Relaxed structures: In4PAs2Sb

One point defect at a time was put into In4PAs2Sb: In vacancy (next to 2 As and 2 P); P-on-Sb antisite. The perfect cell has 32 atoms. Its lattice was held, and the atoms relaxed.

A neutral In vacancy (next to 2 As and 2 P) in In4PAs2Sb (Pmm2), 32-atom cell, spin-polarized, relaxed in PBE:
{"group": "Fmm2", "cell": {"a": 17.637, "b": 17.705, "c": 12.448}, "sites": [["As", "8c", 0, 0.106, 0.3592], ["As", "8c", 0, 0.1199, 0.8786], ["As", "16e", 0.2492, 0.1189, 0.3748], ["In", "4a", 0, 0, 0.7412], ["In", "8b", 0.25, 0.25, 0.2654], ["In", "8c", 0, 0.2454, 0.2744], ["In", "8d", 0.2485, 0, 0.2335], ["In", "16e", 0.1192, 0.1155, 0.4924], ["In", "16e", 0.1266, 0.1113, 0.0037], ["P", "8d", 0.1197, 0, 0.1357], ["P", "8d", 0.1236, 0, 0.6231], ["Sb", "16e", 0.1229, 0.2498, 0.6237]]}

A neutral P-on-Sb antisite in In4PAs2Sb (Pmm2), 32-atom cell, relaxed in PBE:
{"group": "Fmm2", "cell": {"a": 17.637, "b": 17.705, "c": 12.448}, "sites": [["As", "16e", 0.1235, 0.1293, 0.7526], ["As", "16e", 0.1237, 0.1289, 0.2467], ["In", "8c", 0, 0.125, 0.8826], ["In", "8c", 0, 0.1361, 0.3729], ["In", "8d", 0.1165, 0, 0.1297], ["In", "8d", 0.126, 0, 0.6409], ["In", "16e", 0.1243, 0.2495, 0.6167], ["In", "16e", 0.2492, 0.1335, 0.3719], ["P", "4a", 0, 0, 0.0002], ["P", "8b", 0.25, 0.25, 0.4996], ["P", "8c", 0, 0.2472, 0.9999], ["Sb", "4a", 0, 0, 0.4986], ["Sb", "8d", 0.2483, 0, 0.9992]]}
